Monoclinic Li4MnTeO6 from first principles

The starting structure is that of Li4CoTeO6 (C2), with Co replaced by Mn.

Method
VASP relaxed the atoms and the lattice in PBE+U, with PBE PAW potentials (Li_sv, O, Mn_pv, Te), a 520 eV cutoff, Gaussian smearing of 0.05 eV, U = 3.9 eV on Mn d and 4×4×4 k-points along the computed cell's own vectors. r2SCAN was run once at that geometry, with no U, from the same starting spins. The spins are collinear and spin–orbit coupling is left out, so no moment has an orbital part. An atom's moment is the part within a sphere round it, so the atoms' moments needn't add up to the cell's. In a test, such moments on V to Ni lay typically 0.2 to 0.4 μB from measured ordered moments. In a test, a search of spin orders like the one below ended with antiparallel spins for three in four known antiferromagnets, and with parallel ones for seven in eight ferromagnets.

Computing times, on virtual CPUs of a shared Intel Xeon server
Method | k-points | Work | Runs | Total CPU time
PBE+U (VASP) | 4×4×4 | 1 cell of 24 atoms, relaxed | 7 | 2 h
r2SCAN (VASP) | 4×4×4 | 1 cell of 24 atoms, fixed geometry | 1 | 42 min
A total includes any relaxation, mostly from another method's geometry, and further runs for band edges, spin states, other properties or references, whose cells and meshes can differ.

The PBE+U formation energy is against the pure elements, each relaxed by the same method but with no U on Mn. It includes the fitted corrections of Wang et al. (2021) that the Materials Project uses: −0.687 eV for each O and −1.668 eV for each Mn. In a test on known compounds, such values lay typically 0.05 eV per atom from measured enthalpies, and over 0.18 in one case of ten. It doesn't show whether the crystal is stable against other compounds.

Structure
The crystal is monoclinic (C2). Its 24-atom cell in extended XYZ format, in Å:
24
Lattice="5.343 0 0.023 0.8231 -4.6137 4.9044 -0.8231 -4.6137 -4.9044" pbc="T T T"
Li 1.747 -6.109 2.458
Li 1.747 -3.192 2.458
Li 0.924 -4.548 -2.446
Li 2.671 -7.691 0.011
Li 3.596 -6.109 -2.435
Li 3.596 -3.192 -2.435
Li 4.419 -4.548 2.469
Li 0 -3.077 0
O 0.777 -1.382 1.162
O 0.771 -7.843 1.168
O 1.9 -3.229 -1.156
O 1.895 -5.996 -1.151
O 4.291 -4.606 -1.087
O 2.9 -4.606 -3.783
O 3.448 -5.996 1.174
O 3.443 -3.229 1.179
O 4.572 -7.843 -1.145
O 4.566 -1.382 -1.139
O 2.443 -4.606 3.806
O 1.052 -4.606 1.11
Mn 2.671 -1.544 0.011
Mn 0 -6.158 0
Te 2.671 -4.618 0.011
Te 0 -0.004 0

Spin moments in μB, in the same order of atoms:
PBE+U: 0.00 0.00 0.00 0.00 0.00 0.00 0.00 0.00 0.02 −0.02 0.02 −0.02 −0.02 0.02 −0.02 0.02 −0.02 0.02 0.02 −0.02 4.60 −4.60 0.00 0.00
r2SCAN: 0.00 0.00 0.00 0.00 0.00 0.00 0.00 0.00 0.03 −0.03 0.03 −0.03 −0.03 0.03 −0.03 0.03 −0.03 0.03 0.03 −0.03 4.51 −4.51 0.00 0.00

Results
Net spin moment of the 24-atom cell: PBE+U gives 0.00 μB, r2SCAN gives 0.00 μB
Formation energy: PBE+U gives −2.107 eV/atom
Volume: PBE+U gives 10.07 Å³ per atom

In PBE+U the state given has antiparallel spins that cancel, and a gap at the computed k-points. Its spins started with sizes of 5 μB on Mn. The cell was doubled to hold this order. The crystal was first relaxed from a start with parallel spins, and two other patterns of signs were then tried at that geometry. The lower lay 2 meV per atom of Mn below the first state, so it was relaxed in its turn and is the one given. The first had parallel spins, with a net moment of 10.00 μB for this cell. So small a difference leaves the true order open. The relaxation kept the symmetry of the atoms and their starting spins. Any distortions of under 0.02 Å were then averaged out.